Relaxed structures: GeSi3

One point defect at a time was put into GeSi3: Ge vacancy (next to 3 Ge and 1 Si); Si interstitial; H interstitial. The perfect cell has 32 atoms. Its lattice was held, and the atoms relaxed.

GeSi3 (P21/m), relaxed in PBE (GPAW):
{"group": "P2_1/m", "cell": {"a": 6.758, "b": 3.904, "c": 12.886, "beta": 90.03}, "sites": [["Ge", "2e", 0.0839, 0.25, 0.7241], ["Ge", "2e", 0.0885, 0.25, 0.532], ["Si", "2e", 0.0851, 0.25, 0.0294], ["Si", "2e", 0.0897, 0.25, 0.2146], ["Si", "2e", 0.4175, 0.25, 0.2806], ["Si", "2e", 0.4185, 0.25, 0.9686], ["Si", "2e", 0.4219, 0.25, 0.4671], ["Si", "2e", 0.4229, 0.25, 0.7837]]}

A neutral Ge vacancy (next to 3 Ge and 1 Si) in GeSi3 (P21/m), 32-atom cell, relaxed in PBE (GPAW):
31
Lattice="-6.7583 -3.9041 -0.0017 6.7583 -3.9041 0.0017 0.0031 -3.9041 12.8862" pbc="T T T"
Si -0.569 -6.82 0.409
Si -3.928 -4.88 0.377
Si -0.569 -2.94 0.409
Si 2.773 -4.88 0.465
Si -0.619 -6.772 2.819
Si -3.937 -4.88 2.76
Si -0.619 -2.988 2.819
Si 2.69 -4.88 2.882
Ge -6.233 -4.88 3.504
Si -2.871 -6.85 3.562
Si -2.871 -2.91 3.562
Ge 0.456 -4.88 3.967
Si 3.878 -6.882 5.948
Si -2.88 -6.782 5.947
Ge 0.58 -8.784 5.972
Ge -0.573 -6.72 6.711
Ge -0.573 -3.041 6.711
Si -3.946 -4.88 6.879
Si 3.195 -4.88 6.95
Ge 6.222 -6.858 9.239
Ge -0.536 -6.806 9.237
Si 2.827 -8.784 9.28
Si 2.913 -4.88 9.309
Si 0.597 -8.784 10.073
Si 3.954 -6.864 10.119
Si -2.804 -6.8 10.117
Si 0.65 -4.88 10.101
Si 0.561 -8.784 12.474
Si 3.934 -6.86 12.518
Si -2.824 -6.805 12.517
Si 0.573 -4.88 12.511

A neutral Si interstitial in GeSi3 (P21/m), 32-atom cell, relaxed in PBE (GPAW):
33
Lattice="-6.7583 -3.9041 -0.0017 6.7583 -3.9041 0.0017 0.0031 -3.9041 12.8862" pbc="T T T"
Si 2.816 -4.88 0.324
Si -0.589 -6.826 0.387
Si -3.928 -4.88 0.407
Si -0.589 -2.935 0.387
Si 2.901 -4.88 2.67
Si -0.619 -6.827 2.78
Si -3.909 -4.88 2.802
Si -0.619 -2.934 2.78
Ge -6.203 -4.88 3.543
Ge 0.645 -4.88 3.509
Si -2.85 -6.867 3.618
Si -2.85 -2.893 3.618
Si -1.687 -4.88 4.825
Ge 0.608 -8.784 6.003
Si -2.87 -6.868 6.009
Si 3.889 -6.796 6.011
Ge 0.686 -4.88 6.039
Ge -0.589 -6.839 6.848
Si -3.904 -4.88 6.842
Ge -0.589 -2.921 6.848
Si 2.895 -4.88 6.993
Si 2.826 -8.784 9.265
Ge -0.569 -6.823 9.338
Ge 6.19 -6.841 9.339
Si 2.813 -4.88 9.358
Si 0.606 -8.784 10.098
Si -2.858 -6.828 10.104
Si 3.901 -6.836 10.106
Si 0.599 -4.88 10.163
Si 0.56 -8.784 12.487
Si -2.828 -6.834 12.477
Si 3.93 -6.83 12.478
Si 0.566 -4.88 12.549

A neutral H interstitial in GeSi3 (P21/m), 32-atom cell, spin-polarized, relaxed in PBE (GPAW):
33
Lattice="-6.7583 -3.9041 -0.0017 6.7583 -3.9041 0.0017 0.0031 -3.9041 12.8862" pbc="T T T"
Si -0.582 -6.832 0.32
Si -3.936 -4.904 0.318
Si 2.822 -4.856 0.319
Si -0.552 -2.928 0.311
Si -0.613 -6.832 2.702
Si -3.923 -4.94 2.684
Si 2.835 -4.82 2.685
Si -0.528 -2.928 2.675
Si -2.811 -2.928 3.133
Ge -6.188 -4.862 3.51
Ge 0.57 -4.898 3.512
Si -2.81 -6.832 3.58
H 3.893 -6.832 4.785
Ge 0.597 -8.763 5.984
Si -2.842 -6.832 5.982
Ge 0.597 -4.901 5.984
Si 3.912 -6.832 6.42
Ge -0.602 -6.832 6.85
Si -3.942 -4.943 6.898
Si 2.817 -4.818 6.9
Ge -0.516 -2.928 6.862
Si 2.811 -8.809 9.285
Ge -0.571 -6.832 9.326
Ge 6.213 -6.832 9.327
Si 2.811 -4.855 9.285
Si 3.901 -6.832 10.02
Si 0.604 -8.783 10.104
Si -2.855 -6.832 10.118
Si 0.604 -4.881 10.104
Si 3.94 -6.832 12.395
Si 0.575 -8.788 12.464
Si -2.821 -6.832 12.491
Si 0.575 -4.876 12.464
